Relaxed structures: ZrPtSSe3

In ZrPtSSe3, every Zr atom was replaced by Ti or Hf. Each began in the structure of ZrPtSSe3, and the atoms and the lattice relaxed within its symmetry.

ZrPtSSe3 (P3m1), relaxed in LDA (VASP):
{"group": "P3m1", "cell": {"a": 3.675, "c": 10.875}, "sites": [["Pt", "1b", "1/3", "2/3", 0.5004], ["S", "1a", 0, 0, 0.8633], ["Se", "1a", 0, 0, 0.3814], ["Se", "1c", "2/3", "1/3", 0.1425], ["Se", "1c", "2/3", "1/3", 0.6199], ["Zr", "1b", "1/3", "2/3", 0.9925]]}

ZrPtSSe3 (P3m1), relaxed in optB88-vdW (CP2K):
{"group": "P3m1", "cell": {"a": 3.754, "c": 11.612}, "sites": [["Pt", "1b", "1/3", "2/3", 0.5029], ["S", "1a", 0, 0, 0.8692], ["Se", "1a", 0, 0, 0.3875], ["Se", "1c", "2/3", "1/3", 0.1319], ["Se", "1c", "2/3", "1/3", 0.6184], ["Zr", "1b", "1/3", "2/3", 0.9901]]}

TiPtSSe3 (P3m1), relaxed in rVV10 (our DFT code):
{"group": "P3m1", "cell": {"a": 3.673, "c": 11.254}, "sites": [["Pt", "1b", "1/3", "2/3", 0.5017], ["S", "1a", 0, 0, 0.8761], ["Se", "1a", 0, 0, 0.378], ["Se", "1c", "2/3", "1/3", 0.1285], ["Se", "1c", "2/3", "1/3", 0.6259], ["Ti", "1b", "1/3", "2/3", 0.9898]]}

TiPtSSe3 (P3m1), relaxed in LDA (VASP):
{"group": "P3m1", "cell": {"a": 3.576, "c": 10.609}, "sites": [["Pt", "1b", "1/3", "2/3", 0.5001], ["S", "1a", 0, 0, 0.8712], ["Se", "1a", 0, 0, 0.3726], ["Se", "1c", "2/3", "1/3", 0.1357], ["Se", "1c", "2/3", "1/3", 0.6286], ["Ti", "1b", "1/3", "2/3", 0.9919]]}

TiPtSSe3 (P3m1), relaxed in optB88-vdW (CP2K):
{"group": "P3m1", "cell": {"a": 3.651, "c": 11.458}, "sites": [["Pt", "1b", "1/3", "2/3", 0.5034], ["S", "1a", 0, 0, 0.8767], ["Se", "1a", 0, 0, 0.3816], ["Se", "1c", "2/3", "1/3", 0.1243], ["Se", "1c", "2/3", "1/3", 0.6255], ["Ti", "1b", "1/3", "2/3", 0.9884]]}

HfPtSSe3 (P3m1), relaxed in r2SCAN+D3(BJ) (our DFT code):
{"group": "P3m1", "cell": {"a": 3.694, "c": 11.618}, "sites": [["Hf", "1b", "1/3", "2/3", 0.9917], ["Pt", "1b", "1/3", "2/3", 0.502], ["S", "1a", 0, 0, 0.8725], ["Se", "1a", 0, 0, 0.3889], ["Se", "1c", "2/3", "1/3", 0.1297], ["Se", "1c", "2/3", "1/3", 0.6153]]}

HfPtSSe3 (P3m1), relaxed in rVV10 (our DFT code):
{"group": "P3m1", "cell": {"a": 3.758, "c": 11.563}, "sites": [["Hf", "1b", "1/3", "2/3", 0.9911], ["Pt", "1b", "1/3", "2/3", 0.5019], ["S", "1a", 0, 0, 0.8709], ["Se", "1a", 0, 0, 0.3853], ["Se", "1c", "2/3", "1/3", 0.1322], ["Se", "1c", "2/3", "1/3", 0.6186]]}

HfPtSSe3 (P3m1), relaxed in LDA (VASP):
{"group": "P3m1", "cell": {"a": 3.658, "c": 11.024}, "sites": [["Hf", "1b", "1/3", "2/3", 0.9925], ["Pt", "1b", "1/3", "2/3", 0.5006], ["S", "1a", 0, 0, 0.8674], ["Se", "1a", 0, 0, 0.3822], ["Se", "1c", "2/3", "1/3", 0.138], ["Se", "1c", "2/3", "1/3", 0.6194]]}

HfPtSSe3 (P3m1), relaxed in optB88-vdW (CP2K):
{"group": "P3m1", "cell": {"a": 3.733, "c": 11.741}, "sites": [["Hf", "1b", "1/3", "2/3", 0.9901], ["Pt", "1b", "1/3", "2/3", 0.5032], ["S", "1a", 0, 0, 0.8725], ["Se", "1a", 0, 0, 0.3881], ["Se", "1c", "2/3", "1/3", 0.1277], ["Se", "1c", "2/3", "1/3", 0.6184]]}

TiPtSSe3 (P3m1), held on the lattice of ZrPtSSe3, relaxed in r2SCAN+D3(BJ) (our DFT code):
{"group": "P3m1", "cell": {"a": 3.712, "c": 11.507}, "sites": [["Pt", "1b", "1/3", "2/3", 0.5021], ["S", "1a", 0, 0, 0.8832], ["Se", "1a", 0, 0, 0.3883], ["Se", "1c", "2/3", "1/3", 0.1205], ["Se", "1c", "2/3", "1/3", 0.6162], ["Ti", "1b", "1/3", "2/3", 0.9897]]}

TiPtSSe3 (P3m1), held on the lattice of ZrPtSSe3, relaxed in rVV10 (our DFT code):
{"group": "P3m1", "cell": {"a": 3.774, "c": 11.454}, "sites": [["Pt", "1b", "1/3", "2/3", 0.5006], ["S", "1a", 0, 0, 0.8831], ["Se", "1a", 0, 0, 0.383], ["Se", "1c", "2/3", "1/3", 0.1246], ["Se", "1c", "2/3", "1/3", 0.6186], ["Ti", "1b", "1/3", "2/3", 0.9901]]}

TiPtSSe3 (P3m1), held on the lattice of ZrPtSSe3, relaxed in LDA (VASP):
{"group": "P3m1", "cell": {"a": 3.675, "c": 10.877}, "sites": [["Pt", "1b", "1/3", "2/3", 0.4966], ["S", "1a", 0, 0, 0.8822], ["Se", "1a", 0, 0, 0.377], ["Se", "1c", "2/3", "1/3", 0.1327], ["Se", "1c", "2/3", "1/3", 0.6173], ["Ti", "1b", "1/3", "2/3", 0.9942]]}

TiPtSSe3 (P3m1), held on the lattice of ZrPtSSe3, relaxed in optB88-vdW (CP2K):
{"group": "P3m1", "cell": {"a": 3.754, "c": 11.612}, "sites": [["Pt", "1b", "1/3", "2/3", 0.5029], ["S", "1a", 0, 0, 0.8824], ["Se", "1a", 0, 0, 0.387], ["Se", "1c", "2/3", "1/3", 0.1202], ["Se", "1c", "2/3", "1/3", 0.6192], ["Ti", "1b", "1/3", "2/3", 0.9882]]}
